Relaxed structures: Sr2HfNbO6

A uniaxial stress strained Sr2HfNbO6 along [001]. Positive strain is tensile. The atoms and the rest of the lattice relaxed, so that the only stress is the imposed one.

Sr2HfNbO6 (P4/mmm), +0.75% uniaxial strain along [001], relaxed in PBE (VASP):
{"group": "P4/mmm", "cell": {"a": 5.792, "c": 4.13}, "sites": [["Hf", "1a", 0, 0, 0], ["Nb", "1c", 0.5, 0.5, 0], ["O", "1b", 0, 0, 0.5], ["O", "1d", 0.5, 0.5, 0.5], ["O", "4j", 0.2528, 0.2528, 0], ["Sr", "2e", 0, 0.5, 0.5]]}

Sr2HfNbO6 (P4/mmm), +1.5% uniaxial strain along [001], relaxed in PBE (VASP):
{"group": "P4/mmm", "cell": {"a": 5.783, "c": 4.161}, "sites": [["Hf", "1a", 0, 0, 0], ["Nb", "1c", 0.5, 0.5, 0], ["O", "1b", 0, 0, 0.5], ["O", "1d", 0.5, 0.5, 0.5], ["O", "4j", 0.2528, 0.2528, 0], ["Sr", "2e", 0, 0.5, 0.5]]}

Sr2HfNbO6 (P4/mmm), +2.25% uniaxial strain along [001], relaxed in PBE (VASP):
{"group": "P4/mmm", "cell": {"a": 5.775, "c": 4.192}, "sites": [["Hf", "1a", 0, 0, 0], ["Nb", "1c", 0.5, 0.5, 0], ["O", "1b", 0, 0, 0.5], ["O", "1d", 0.5, 0.5, 0.5], ["O", "4j", 0.2528, 0.2528, 0], ["Sr", "2e", 0, 0.5, 0.5]]}

Sr2HfNbO6 (P4/mmm), +2.25% uniaxial strain along [001], other dimensions held, relaxed in PBE (VASP):
{"group": "P4/mmm", "cell": {"a": 5.8, "c": 4.192}, "sites": [["Hf", "1a", 0, 0, 0], ["Nb", "1c", 0.5, 0.5, 0], ["O", "1b", 0, 0, 0.5], ["O", "1d", 0.5, 0.5, 0.5], ["O", "4j", 0.2528, 0.2528, 0], ["Sr", "2e", 0, 0.5, 0.5]]}
